Relaxed structures: Sc2AsSb

Films of Sc2AsSb with (110) faces were cut to different thicknesses. Each has the bulk's composition, and bare surfaces. Indices refer to the conventional cell of the ordered crystal (P4/mmm). On the cubic axes of the simpler crystal in which As and Sb aren't told apart, (110) is of the type {100}. The in-plane lattice was held at the bulk's, and all atoms relaxed.

The (110) surface of Sc2AsSb (P4/mmm), 8.4 Å film, relaxed in r2SCAN:
12
Lattice="5.6951 0 0 0 5.6903 0 0 0 18.6197" pbc="T T F"
Sb 2.848 2.845 6.203
As 0 0 6.527
Sc 2.848 0 6.506
Sc 0 2.845 6.67
Sc 0 0 9.31
Sb 2.848 0 9.31
As 0 2.845 9.31
Sc 2.848 2.845 9.31
Sc 0 2.845 11.949
As 0 0 12.093
Sc 2.848 0 12.114
Sb 2.848 2.845 12.417

The (110) surface of Sc2AsSb (P4/mmm), 8.4 Å film, relaxed in PBEsol:
12
Lattice="5.6215 0 0 0 5.621 0 0 0 18.6197" pbc="T T F"
Sb 2.811 2.81 6.232
As 0 0 6.547
Sc 2.811 0 6.534
Sc 0 2.81 6.693
Sc 0 0 9.31
Sb 2.811 0 9.31
As 0 2.81 9.31
Sc 2.811 2.81 9.31
Sc 0 2.81 11.927
As 0 0 12.072
Sc 2.811 0 12.086
Sb 2.811 2.81 12.388

The (110) surface of Sc2AsSb (P4/mmm), 11.2 Å film, relaxed in r2SCAN:
16
Lattice="5.6951 0 0 0 5.6903 0 0 0 21.4295" pbc="T T F"
Sb 2.848 2.845 6.128
As 0 0 6.538
Sc 2.848 0 6.526
Sc 0 2.845 6.696
Sc 2.848 2.845 9.191
Sc 0 0 9.277
As 0 2.845 9.337
Sb 2.848 0 9.359
As 0 0 12.093
Sb 2.848 2.845 12.071
Sc 2.848 0 12.239
Sc 0 2.845 12.152
Sc 0 0 14.733
As 0 2.845 14.892
Sc 2.848 2.845 14.904
Sb 2.848 0 15.302

The (110) surface of Sc2AsSb (P4/mmm), 11.2 Å film, relaxed in PBEsol:
16
Lattice="5.6215 0 0 0 5.621 0 0 0 21.4295" pbc="T T F"
Sb 2.811 2.81 6.171
As 0 0 6.566
Sc 2.811 0 6.58
Sc 0 2.81 6.744
Sc 2.811 2.81 9.196
Sc 0 0 9.297
Sb 2.811 0 9.387
As 0 2.81 9.366
Sb 2.811 2.81 12.042
As 0 0 12.063
Sc 0 2.81 12.133
Sc 2.811 0 12.233
Sc 0 0 14.686
Sc 2.811 2.81 14.849
As 0 2.81 14.863
Sb 2.811 0 15.258

The (110) surface of Sc2AsSb (P4/mmm), 14.0 Å film, relaxed in r2SCAN:
20
Lattice="5.6951 0 0 0 5.6903 0 0 0 24.2394" pbc="T T F"
Sb 2.848 2.845 6.125
As 0 0 6.528
Sc 2.848 0 6.47
Sc 0 2.845 6.685
Sc 2.848 2.845 9.207
Sc 0 0 9.3
Sb 2.848 0 9.275
As 0 2.845 9.337
As 0 0 12.12
Sc 2.848 0 12.12
Sc 0 2.845 12.12
Sb 2.848 2.845 12.12
Sc 0 0 14.939
As 0 2.845 14.902
Sb 2.848 0 14.965
Sc 2.848 2.845 15.033
Sc 0 2.845 17.554
As 0 0 17.711
Sc 2.848 0 17.769
Sb 2.848 2.845 18.114

The (110) surface of Sc2AsSb (P4/mmm), 14.0 Å film, relaxed in PBEsol:
20
Lattice="5.6215 0 0 0 5.621 0 0 0 24.2394" pbc="T T F"
Sb 2.811 2.81 6.202
Sc 2.811 0 6.533
As 0 0 6.576
Sc 0 2.81 6.75
Sc 2.811 2.81 9.243
Sc 0 0 9.343
Sb 2.811 0 9.31
As 0 2.81 9.378
As 0 0 12.12
Sc 2.811 0 12.12
Sc 0 2.81 12.12
Sb 2.811 2.81 12.12
Sc 0 0 14.897
Sb 2.811 0 14.929
As 0 2.81 14.861
Sc 2.811 2.81 14.996
Sc 0 2.81 17.489
As 0 0 17.664
Sc 2.811 0 17.706
Sb 2.811 2.81 18.037

The (110) surface of Sc2AsSb (P4/mmm), 16.9 Å film, relaxed in r2SCAN:
24
Lattice="5.6951 0 0 0 5.6903 0 0 0 27.0492" pbc="T T F"
Sb 2.848 2.845 6.1
As 0 0 6.52
Sc 2.848 0 6.465
Sc 0 2.845 6.681
Sc 2.848 2.845 9.168
Sc 0 0 9.285
Sb 2.848 0 9.275
As 0 2.845 9.331
Sb 2.848 2.845 12.045
As 0 0 12.12
Sc 2.848 0 12.13
Sc 0 2.845 12.148
Sc 0 0 14.901
As 0 2.845 14.929
Sc 2.848 2.845 14.919
Sb 2.848 0 15.004
As 0 0 17.719
Sc 0 2.845 17.764
Sb 2.848 2.845 17.774
Sc 2.848 0 17.882
Sc 0 0 20.368
As 0 2.845 20.53
Sc 2.848 2.845 20.584
Sb 2.848 0 20.949

The (110) surface of Sc2AsSb (P4/mmm), 16.9 Å film, relaxed in PBEsol:
24
Lattice="5.6215 0 0 0 5.621 0 0 0 27.0492" pbc="T T F"
Sb 2.811 2.81 6.184
As 0 0 6.584
Sc 2.811 0 6.551
Sc 0 2.81 6.767
Sc 2.811 2.81 9.21
Sc 0 0 9.343
Sb 2.811 0 9.336
As 0 2.81 9.395
As 0 0 12.131
Sb 2.811 2.81 12.053
Sc 2.811 0 12.157
Sc 0 2.81 12.171
Sc 0 0 14.879
As 0 2.81 14.918
Sc 2.811 2.81 14.892
Sb 2.811 0 14.996
As 0 0 17.654
Sc 0 2.81 17.706
Sb 2.811 2.81 17.713
Sc 2.811 0 17.839
Sc 0 0 20.283
As 0 2.81 20.465
Sc 2.811 2.81 20.498
Sb 2.811 0 20.865
